Relaxed structures: LiCl

One point defect at a time was put into LiCl: Li vacancy; Li interstitial; H interstitial. The perfect cell has 32 atoms. Its lattice was held, and the atoms relaxed.

A neutral H interstitial in LiCl (Fm-3m), 32-atom cell, spin-polarized, relaxed in PBEsol (GPAW):
{"group": "I-43m", "cell": {"a": 10.146}, "sites": [["Cl", "8c", 0.1333, 0.1333, 0.1333], ["Cl", "24g", 0.1235, 0.1235, 0.6262], ["H", "2a", 0, 0, 0], ["Li", "8c", 0.1237, 0.1237, 0.8763], ["Li", "24g", 0.1215, 0.3738, 0.6262]]}
